H4MnNBr3 (P63)

This crystal was built from H4FeNBr3 (P63) by replacing Fe by Mn.

The geometry is from r2SCAN (VASP, 520 eV cutoff) under symmetry constraints. Single-point runs followed with the hybrid HSE06 (VASP). Values from PBEsol (VASP) follow a separate relaxation.

Computing times, on virtual CPUs of a shared Intel Xeon server
Method | k-points | One run
r2SCAN (VASP) | 5×5×5 | not given
PBEsol (VASP) | 5×5×5 | not given
HSE06 (VASP) | 3×3×3 | not given
PBEsol+DMFT (w2dynamics) | 6×6×6 | 9.5 min on 8 CPUs
One run is the wall time to compute the 18-atom cell from scratch, at fixed geometry with those k-points, plus any analysis of its bands, orbitals and charges, which differs between methods. DMFT's k-points and times are for primitive cells, which can have fewer atoms, and one run covers its bands and all the iterations of its loop.

The formation energy's elemental references include the Br2 molecule and antiferromagnetic fcc Mn. Bulk H4MnNBr3 was computed with parallel spins. At its relaxed geometry under PBEsol, one antiparallel start ends about 55 meV per magnetic atom lower, so the moment, gap and stability given are not the ground state's.

data_H4MnNBr3
_symmetry_space_group_name_H-M 'P63'
_symmetry_Int_Tables_number 173
_cell_length_a 7.535
_cell_length_b 7.535
_cell_length_c 6.592
_cell_angle_alpha 90
_cell_angle_beta 90
_cell_angle_gamma 120
loop_
_atom_site_label
_atom_site_fract_x
_atom_site_fract_y
_atom_site_fract_z
H1 0.6667 0.3333 0.3174
H2 0.3297 0.5348 0.0222
N1 0.6667 0.3333 0.4729
Mn1 0 0 0.3051
Br1 0.3202 0.2129 0.0565

Method | Band gap (eV) | Formation energy (eV/atom) | Spin moment per atom (μB) | Volume per atom (Å³)
r2SCAN | 2.46 | −0.870 | 0.56 | 18.01
HSE06 | 4.02 | n/a | 0.56 | n/a
PBEsol | 1.12 | −0.730 | 0.56 | 17.43

In r2SCAN the valence edge is mainly Br p and Mn d; the conduction edge is mainly Mn d. r2SCAN-L in the program VASP has no result, as it failed a test of convergence. Dynamical mean-field theory (PBEsol+DMFT in w2dynamics; U = 6.8 eV and J = 0.76 eV on Mn d; a static U of 3 eV on Br p and 6 eV on N p) describes the paramagnet at 600 K. Such results depend on U and J, and a gap is typically 0.6 eV off. The paramagnet is an insulator, whose gap is set by a wide band with few states. It has a gap of about 4.3 eV and unscreened d moments of up to 4.9 μB.

At 0 K, the machine-learned potential PET-OMat-S finds no imaginary vibration in a supercell of 36 atoms.